Computed properties of MgAs2P2 (P21/c)

This crystal was derived from MgP4 (P21/c) by replacing 50% of the P by As in an ordered pattern.

Structure relaxed by HSE06 in the program VASP. Also run on that structure: G0W0@r2SCAN (VASP). Relaxed separately: r2SCAN (VASP).

Computing times, on virtual CPUs of a shared Intel Xeon server
Method | k-points | One run
HSE06 (VASP) | 3×3×2 | 5.5 min on 1 CPU
r2SCAN (VASP) | 5×5×4 | 3 min on 1 CPU
SCAN+rVV10 (VASP) | 5×5×4 | 3.4 min on 1 CPU
r2SCAN+rVV10 (VASP) | 5×5×4 | 3.4 min on 1 CPU
r2SCANh (VASP) | 3×3×2 | 3.1 min on 1 CPU
G0W0@r2SCAN (VASP) | 4×4×2 | 63 min on 16 CPUs
evGW0@r2SCAN (VASP) | 3×3×2 | 15 min on 16 CPUs
One run is the wall time to compute the 10-atom cell from scratch, at fixed geometry with those k-points, plus any analysis of its bands, orbitals and charges, which differs between methods. Semilocal runs correct the energies, forces and stresses of HSE06 (VASP) for a coarse k-mesh, and a single run's time leaves them out.

The G0W0@r2SCAN k-mesh misses a band edge, which was reached by a step of 0.22 eV along the r2SCAN bands. The formation energy's elemental references include orthorhombic P. Optical values are for the mean permittivity over polarisations, from direct transitions, broadened by 0.1 eV or more, and lack excitons, local fields and phonons. They have a k-mesh of their own (8×8×6), which can leave them a few per cent off. For G0W0@r2SCAN they come from the transitions of r2SCAN, all moved by the difference between the direct gaps, which can jump by a few tenths of an eV where that gap changes its k-point or its bands. For HSE06 they come from its own bands, often on a coarser mesh. The onset of absorption is not the band gap. In tests on known crystals, it was typically 23% too low in PBEsol and 8% too low in r2SCAN, but 9% too high with the hybrid HSE06. The HSE06 k-mesh is coarse, which can put its gap about 0.05 eV off.

The crystal is monoclinic (P21/c). Its primitive cell in extended XYZ format, in Å:
10
Lattice="5.29 0 0.0196 0 5.2739 0 -1.1371 0 7.6975" pbc="T T T"
Mg -0.569 2.637 3.849
Mg 0 0 0
As 1.006 3.745 1.95
As 3.147 1.529 5.767
As 3.716 1.108 1.918
As 0.437 4.166 5.799
P 1.427 0.571 4.57
P 2.726 4.703 3.148
P 2.157 3.208 6.996
P 1.995 2.066 0.721

Property | HSE06 | G0W0@r2SCAN | r2SCAN
Band gap (eV) | 0.79 | 0.84 | 0.41
Formation energy (eV/atom) | −0.310 | n/a | −0.320
Volume per atom (Å³) | 21.49 | n/a | 21.59
Onset of strong absorption (10 per μm), in eV | 2.56 | 2.34 | 2.12

In HSE06 the valence edge is mainly As p. The self-consistent evGW0@r2SCAN in the program VASP gives a band gap of 0.85 eV. WC in the program GPAW disagrees on the band gap, giving 0.00 eV. PBEsol in the program VASP disagrees on the band gap, giving 0.00 eV.

At 0 K, PBEsol in the program VASP finds no imaginary vibration at the zone centre, though the machine-learned potential PET-OMat-S finds it unstable, with imaginary vibration at the zone centre (down to 85i cm⁻¹). Its HSE06 energy of mixing from MgP4 and MgAs4 in the P21/c structure is +35 meV/atom.